Relaxed structures: TiCoNiSi6

Hydrostatic pressure was applied to TiCoNiSi6. The atoms and the lattice relaxed at each pressure.

TiCoNiSi6 (P3m1), at 2.5 GPa, relaxed in PBE (VASP):
{"group": "P3m1", "cell": {"a": 3.67, "c": 10.8}, "sites": [["Co", "1b", "1/3", "2/3", 0.9823], ["Ni", "1c", "2/3", "1/3", 0.6839], ["Si", "1a", 0, 0, 0.0717], ["Si", "1a", 0, 0, 0.5904], ["Si", "1b", "1/3", "2/3", 0.1914], ["Si", "1b", "1/3", "2/3", 0.7711], ["Si", "1c", "2/3", "1/3", 0.4719], ["Si", "1c", "2/3", "1/3", 0.9039], ["Ti", "1a", 0, 0, 0.3334]]}

TiCoNiSi6 (P3m1), at 5 GPa, relaxed in PBE (VASP):
{"group": "P3m1", "cell": {"a": 3.65, "c": 10.747}, "sites": [["Co", "1b", "1/3", "2/3", 0.9824], ["Ni", "1c", "2/3", "1/3", 0.6837], ["Si", "1a", 0, 0, 0.0721], ["Si", "1a", 0, 0, 0.5903], ["Si", "1b", "1/3", "2/3", 0.1919], ["Si", "1b", "1/3", "2/3", 0.7709], ["Si", "1c", "2/3", "1/3", 0.4715], ["Si", "1c", "2/3", "1/3", 0.9038], ["Ti", "1a", 0, 0, 0.3334]]}

TiCoNiSi6 (P3m1), at 7.5 GPa, relaxed in PBE (VASP):
{"group": "P3m1", "cell": {"a": 3.632, "c": 10.698}, "sites": [["Co", "1b", "1/3", "2/3", 0.9825], ["Ni", "1c", "2/3", "1/3", 0.6836], ["Si", "1a", 0, 0, 0.0724], ["Si", "1a", 0, 0, 0.5901], ["Si", "1b", "1/3", "2/3", 0.1924], ["Si", "1b", "1/3", "2/3", 0.7707], ["Si", "1c", "2/3", "1/3", 0.4711], ["Si", "1c", "2/3", "1/3", 0.9037], ["Ti", "1a", 0, 0, 0.3334]]}
